Relaxed structures: Pd3Au3In2

In Pd3Au3In2, a fraction x of the Pd atoms was replaced by Cu. Every composition used one cell of 16 atoms with 6 of these sites, and the atoms and the lattice relaxed.

CuPd5Au6In4 (Fmmm), relaxed in PBEsol (VASP):
{"group": "Fmmm", "cell": {"a": 8.184, "b": 8.204, "c": 15.735}, "sites": [["Au", "8f", 0.25, 0.25, 0.25], ["Au", "16n", 0.2401, 0, 0.1213], ["Cu", "4a", 0, 0, 0], ["In", "16m", 0, 0.2457, 0.3789], ["Pd", "4b", 0, 0, 0.5], ["Pd", "8e", 0.25, 0.25, 0], ["Pd", "8i", 0, 0, 0.2526]]}

Cu3Pd3Au6In4 (Fmmm), relaxed in PBEsol (VASP):
{"group": "Fmmm", "cell": {"a": 7.726, "b": 8.314, "c": 16.225}, "sites": [["Au", "8e", 0.25, 0.25, 0], ["Au", "16m", 0, 0.2465, 0.3692], ["Cu", "4b", 0, 0, 0.5], ["Cu", "8f", 0.25, 0.25, 0.25], ["In", "16n", 0.2482, 0, 0.1277], ["Pd", "4a", 0, 0, 0], ["Pd", "8i", 0, 0, 0.2498]]}

Cu5PdAu6In4 (Fmmm), relaxed in PBEsol (VASP):
{"group": "Fmmm", "cell": {"a": 8.018, "b": 8.105, "c": 15.768}, "sites": [["Au", "8f", 0.25, 0.25, 0.25], ["Au", "16m", 0, 0.2391, 0.1189], ["Cu", "4a", 0, 0, 0], ["Cu", "8e", 0.25, 0.25, 0], ["Cu", "8i", 0, 0, 0.2474], ["In", "16n", 0.2429, 0, 0.3782], ["Pd", "4b", 0, 0, 0.5]]}

Cu3Au3In2 (Pmmm), relaxed in r2SCAN (VASP):
{"group": "Pmmm", "cell": {"a": 4.06, "b": 4.083, "c": 7.818}, "sites": [["Au", "1h", 0.5, 0.5, 0.5], ["Au", "2s", 0.5, 0, 0.2315], ["Cu", "1a", 0, 0, 0], ["Cu", "1c", 0, 0, 0.5], ["Cu", "1f", 0.5, 0.5, 0], ["In", "2r", 0, 0.5, 0.2415]]}

Cu3Au3In2 (Pmmm), relaxed in PBEsol (VASP):
{"group": "Pmmm", "cell": {"a": 4.037, "b": 4.049, "c": 7.746}, "sites": [["Au", "1h", 0.5, 0.5, 0.5], ["Au", "2s", 0.5, 0, 0.233], ["Cu", "1a", 0, 0, 0], ["Cu", "1c", 0, 0, 0.5], ["Cu", "1f", 0.5, 0.5, 0], ["In", "2r", 0, 0.5, 0.2414]]}
